Relaxed structures: HfSnPtSe6

Sheets with different numbers of layers were taken from layered HfSnPtSe6, stacked as in the bulk. Each sheet stands free in vacuum, and its atoms and in-plane lattice relaxed.

HfSnPtSe6 (Cm), relaxed in rVV10 (our DFT code):
{"group": "Cm", "cell": {"a": 14.05, "b": 3.84, "c": 8.595, "beta": 103.53}, "sites": [["Hf", "2a", 0.3174, 0, 0.6479], ["Pt", "2a", 0.1708, 0.5, 0.3456], ["Se", "2a", 0.0245, 0.5, 0.7776], ["Se", "2a", 0.1279, 0, 0.5272], ["Se", "2a", 0.2013, 0, 0.1629], ["Se", "2a", 0.3036, 0.5, 0.8707], ["Se", "2a", 0.3611, 0.5, 0.4595], ["Se", "2a", 0.4884, 0, 0.2153], ["Sn", "2a", 0.005, 0, 0.9934]]}

HfSnPtSe6 (Cm), relaxed in r2SCAN+D3(BJ)-ATM (our DFT code):
{"group": "Cm", "cell": {"a": 14.217, "b": 3.764, "c": 8.627, "beta": 105.94}, "sites": [["Hf", "2a", 0.3213, 0, 0.6487], ["Pt", "2a", 0.1696, 0.5, 0.3442], ["Se", "2a", 0.0239, 0.5, 0.7872], ["Se", "2a", 0.1331, 0, 0.5216], ["Se", "2a", 0.195, 0, 0.1656], ["Se", "2a", 0.3072, 0.5, 0.8668], ["Se", "2a", 0.3573, 0.5, 0.4591], ["Se", "2a", 0.4899, 0, 0.2122], ["Sn", "2a", 0.0028, 0, 0.9946]]}

A sheet of HfSnPtSe6 (Cm), 1 layer, relaxed in HSE06+D3 (VASP):
9
Lattice="9.6647 -0.0036 0 -0.7238 3.6733 0 0 0 16.2702" pbc="T T F"
Se 8.258 1.627 6.542
Se 4.759 2.846 6.506
Se 2.289 0.451 6.794
Hf 6.02 1.186 8.109
Sn 8.916 3.665 8.119
Pt 2.827 2.465 8.174
Se 0.839 2.073 9.611
Se 4.001 0.788 9.688
Se 6.796 3.247 9.673

A sheet of HfSnPtSe6 (Cm), 1 layer, relaxed in rVV10 (our DFT code):
9
Lattice="9.8645 -0.0039 0 -0.7388 3.7496 0 0 0 16.2702" pbc="T T F"
Se 8.399 1.655 6.504
Se 4.883 2.91 6.467
Se 2.347 0.463 6.748
Hf 6.126 1.207 8.114
Sn 9.098 3.74 8.112
Pt 2.897 2.518 8.176
Se 4.099 0.808 9.744
Se 0.86 2.117 9.655
Se 6.918 3.311 9.696

A sheet of HfSnPtSe6 (Cm), 1 layer, relaxed in r2SCAN+D3(BJ) (our DFT code):
9
Lattice="9.714 -0.001 0 -0.7265 3.6869 0 0 0 16.2702" pbc="T T F"
Se 8.295 1.635 6.533
Se 4.788 2.858 6.51
Se 2.294 0.452 6.781
Hf 6.06 1.194 8.113
Sn 8.965 3.682 8.115
Pt 2.835 2.474 8.174
Se 0.835 2.08 9.619
Se 4.027 0.794 9.693
Se 6.838 3.262 9.678

A sheet of HfSnPtSe6 (Cm), 1 layer, relaxed in r2SCAN+D3(BJ)-ATM (our DFT code):
9
Lattice="9.7197 -0.0006 0 -0.7268 3.6884 0 0 0 16.2702" pbc="T T F"
Se 8.301 1.636 6.534
Se 4.791 2.86 6.513
Se 2.296 0.452 6.781
Hf 6.065 1.195 8.115
Sn 8.971 3.683 8.114
Pt 2.835 2.474 8.173
Se 0.835 2.08 9.617
Se 4.029 0.794 9.691
Se 6.843 3.264 9.678

A sheet of HfSnPtSe6 (Cm), 2 layers, relaxed in HSE06+D3 (VASP):
18
Lattice="9.666 -0.003 0 -0.7236 3.6726 0 0 0 22.2948" pbc="T T F"
Se 8.238 1.623 6.401
Se 4.771 2.848 6.389
Se 2.298 0.453 6.65
Hf 6.012 1.185 8.002
Pt 2.827 2.465 8.038
Sn 8.915 3.664 7.96
Se 0.825 2.07 9.45
Se 6.808 3.249 9.548
Se 3.985 0.785 9.564
Se 1.681 0.331 12.686
Se 4.434 2.781 12.697
Se 8.158 1.607 12.942
Sn 5.835 1.15 14.259
Hf 2.202 2.341 14.29
Pt 8.685 3.619 14.332
Se 3.725 0.734 15.835
Se 6.687 3.225 15.753
Se 0.181 1.943 15.858

A sheet of HfSnPtSe6 (Cm), 2 layers, relaxed in rVV10 (our DFT code):
18
Lattice="9.9003 0.0002 0 -0.74 3.7553 0 0 0 22.2948" pbc="T T F"
Se 8.384 1.652 6.471
Se 4.92 2.92 6.488
Se 2.368 0.467 6.7
Sn 9.13 3.75 8.035
Hf 6.136 1.209 8.145
Pt 2.901 2.522 8.145
Se 0.835 2.115 9.579
Se 4.079 0.804 9.736
Se 6.968 3.324 9.698
Se 4.494 2.836 12.543
Se 1.766 0.348 12.575
Se 8.391 1.653 12.755
Sn 5.988 1.18 14.111
Hf 2.238 2.391 14.235
Pt 8.91 3.706 14.215
Se 6.85 3.3 15.655
Se 3.825 0.754 15.756
Se 0.183 1.987 15.812

A sheet of HfSnPtSe6 (Cm), 2 layers, relaxed in r2SCAN+D3(BJ) (our DFT code):
18
Lattice="9.7197 0.0001 0 -0.7265 3.6869 0 0 0 22.2948" pbc="T T F"
Se 8.256 1.627 6.46
Se 4.789 2.859 6.471
Se 2.288 0.451 6.7
Sn 8.951 3.679 8.016
Hf 6.036 1.189 8.086
Pt 2.818 2.47 8.103
Se 0.801 2.073 9.519
Se 3.988 0.786 9.641
Se 6.842 3.263 9.628
Se 1.716 0.338 12.631
Se 4.467 2.795 12.617
Se 8.221 1.62 12.85
Sn 5.89 1.16 14.178
Hf 2.24 2.356 14.238
Pt 8.745 3.638 14.261
Se 6.732 3.242 15.683
Se 3.777 0.744 15.773
Se 0.2 1.954 15.797

A sheet of HfSnPtSe6 (Cm), 2 layers, relaxed in r2SCAN+D3(BJ)-ATM (our DFT code):
18
Lattice="9.7283 0.0003 0 -0.7271 3.6899 0 0 0 22.2948" pbc="T T F"
Se 8.286 1.633 6.438
Se 4.813 2.865 6.446
Se 2.31 0.455 6.675
Sn 8.98 3.686 7.994
Hf 6.063 1.195 8.06
Pt 2.84 2.476 8.077
Se 0.825 2.079 9.496
Se 4.012 0.79 9.612
Se 6.867 3.27 9.603
Se 4.453 2.794 12.642
Se 1.694 0.334 12.654
Se 8.206 1.617 12.879
Sn 5.874 1.157 14.206
Hf 2.223 2.355 14.259
Pt 8.73 3.637 14.287
Se 6.718 3.24 15.71
Se 3.757 0.74 15.796
Se 0.182 1.952 15.819
